CuZnO2 (C2/m)

CuZnO2 was built from MgZnO2 (C2/m; itself made from MgO by substitution) by replacing Mg by Cu.

How was it computed?
Our DFT code relaxed the cell in r2SCAN, with our DFT code's soft PAW datasets, plane waves to 500 eV, Gaussian smearing of 0.1 eV. A copy was also relaxed with PBEsol (GPAW) and PBE (our DFT code).

Computing times, on virtual CPUs of a shared Intel Xeon (Granite Rapids) server
Method | k-points | One run
r2SCAN (our DFT code) | 13×13×7 | 3.1 min on 2 CPUs
PBEsol (GPAW) | 13×13×7 | not given
PBE (our DFT code) | 13×13×7 | 2.2 min on 1 CPU
r2SCAN+D3(BJ) (our DFT code) | 13×13×7 | 2.5 min on 2 CPUs
One run is the wall time to compute the 8-atom cell from scratch, at fixed geometry with those k-points, plus any analysis of its bands, orbitals and charges, which differs between methods.

A machine-learned potential finds that this structure, once disturbed, distorts and gains at least 24 meV per atom. The density of states is a broadened average over interpolated bands, and can be 20% or more from the value at the Fermi level itself.

Where are the atoms?
{"space_group": "C2/m (No. 12)", "abc_angstrom": [9.958, 3.008, 5.15], "angles": [90, 100.61, 90], "sites": [["O", "2a", 0, 0, 0], ["O", "2d", 0, 0.5, 0.5], ["O", "4i", 0.7493, 0, 0.2507], ["Cu", "4i", 0.376, 0, 0.1247], ["Zn", "4i", 0.1259, 0, 0.3741]]}

What does the calculation predict?
Formation energy (eV/atom): r2SCAN gives −1.012, PBEsol gives −0.871, PBE gives −0.797
Volume per atom (Å³): r2SCAN gives 9.48, PBEsol gives 9.46, PBE gives 9.88
Density of states at E_F (states/eV per atom): r2SCAN gives 0.56, PBEsol gives 0.56, PBE gives 0.59

It has no band gap in r2SCAN, and the states at the Fermi level are mainly Cu d and O p. The machine-learned potential MACE-MPA-0 has no result, as it relaxes the crystal to another structure.